Relaxed structures: ZrTe

Films of ZrTe with (100) faces were cut to different thicknesses. Each has the bulk's composition, and bare surfaces. The in-plane lattice was held at the bulk's, and all atoms relaxed.

The (100) surface of ZrTe (Pnma), 3.7 Å film, relaxed in PBE (GPAW):
4
Lattice="3.7842 0 0 0 7.0044 0 0 0 16.0848" pbc="T T F"
Te 0.946 3.096 6.327
Zr 2.838 1.634 7.976
Zr 0.946 5.37 8.109
Te 2.838 3.908 9.758

The (100) surface of ZrTe (Pnma), 7.4 Å film, relaxed in PBE (GPAW):
8
Lattice="3.7842 0 0 0 7.0044 0 0 0 19.7901" pbc="T T F"
Te 0.946 3.066 5.98
Zr 2.838 2.299 8.048
Zr 0.946 4.708 8.271
Te 0.946 0.434 9.379
Te 2.838 3.936 10.411
Zr 2.838 1.205 11.519
Zr 0.946 5.801 11.742
Te 2.838 6.569 13.81

The (100) surface of ZrTe (Pnma), 11.1 Å film, relaxed in PBE (GPAW):
12
Lattice="3.7842 0 0 0 7.0044 0 0 0 23.4954" pbc="T T F"
Te 0.946 3.015 6.437
Zr 2.838 1.376 8.027
Zr 0.946 5.521 8.048
Te 2.838 3.983 9.631
Te 0.946 0.538 10.149
Zr 0.946 4.867 11.687
Zr 2.838 2.137 11.808
Te 2.838 6.467 13.347
Te 0.946 3.022 13.865
Zr 2.838 1.483 15.447
Zr 0.946 5.628 15.468
Te 2.838 3.989 17.058

The (100) surface of ZrTe (Pnma), 14.8 Å film, relaxed in PBE (GPAW):
16
Lattice="3.7842 0 0 0 7.0044 0 0 0 27.2006" pbc="T T F"
Te 0.946 3.031 6.442
Zr 2.838 1.377 8.015
Zr 0.946 5.544 8.032
Te 2.838 3.999 9.62
Te 0.946 0.541 10.152
Zr 0.946 4.851 11.69
Zr 2.838 2.167 11.814
Te 2.838 6.508 13.291
Te 0.946 3.005 13.909
Zr 0.946 5.669 15.386
Zr 2.838 1.349 15.51
Te 2.838 4.043 17.048
Te 0.946 0.497 17.58
Zr 2.838 2.042 19.169
Zr 0.946 4.88 19.185
Te 2.838 6.533 20.759
